Ba2PdPtGe6 (Amm2)

Ba2PdPtGe6 was derived from SrPdGe3 (I4mm) by replacing 50% of the Pd by Pt in an ordered pattern, then replacing Sr by Ba.

Method
The geometry is from PBEsol (420 eV cutoff) under symmetry constraints. Values from the hybrid HSE06, the machine-learned potential MACE-MPA-0 and r2SCAN follow a separate relaxation.

Computing times, on virtual CPUs of a shared AMD EPYC server
Method | k-points | One run
PBEsol | 6×6×5 | 98 s on 1 CPU
r2SCAN | 6×6×5 | 82 s on 1 CPU
HSE06 | 6×6×5 | 92 s on 8 CPUs
MACE-MPA-0 | n/a | under 1 s on 1 CPU
One run is the wall time to compute the 10-atom cell from scratch, at fixed geometry with those k-points, plus any analysis of its bands, orbitals and charges, which differs between methods.

HSE06 tends to make a metal's bands too wide and its moments too large, so a GGA is often nearer to measurement. The density of states is a broadened average over interpolated bands, and can be 20% or more from the value at the Fermi level itself.

Structure
The crystal is orthorhombic, Amm2 (No. 38), with a = 6.417 Å, b = 6.452 Å, c = 10.207 Å. Its sites are Ge 2a (0, 0, 0.3987), 2b (1/2, 0, 0.9009), 8f (1/4, 0.249, 0.2536); Ba 2a (0, 0, 0.9998), 2b (1/2, 0, 0.5003); Pt 2b (1/2, 0, 0.1482); Pd 2a (0, 0, 0.6473).

Properties
Property | PBEsol | HSE06 | MACE-MPA-0 | r2SCAN
Formation energy (eV/atom) | −0.675 | −0.655 | −0.604 | −0.631
Volume per atom (Å³) | 21.13 | 21.59 | 22.37 | 21.76
Bulk modulus (GPa) | 83 | n/a | 69 | 79
Density of states at E_F (states/eV per atom) | 0.34 | 0.31 | n/a | 0.34
Shear modulus (GPa) | 45 | n/a | 32 | 43
Debye temperature from elasticity (K) | 284 | n/a | 244 | 279
Highest phonon at Γ (cm⁻¹) | 226 | n/a | 198 | 217

It has no band gap in PBEsol. It has none in HSE06 either.

Stability
At 0 K, PBEsol finds no imaginary vibration at the zone centre.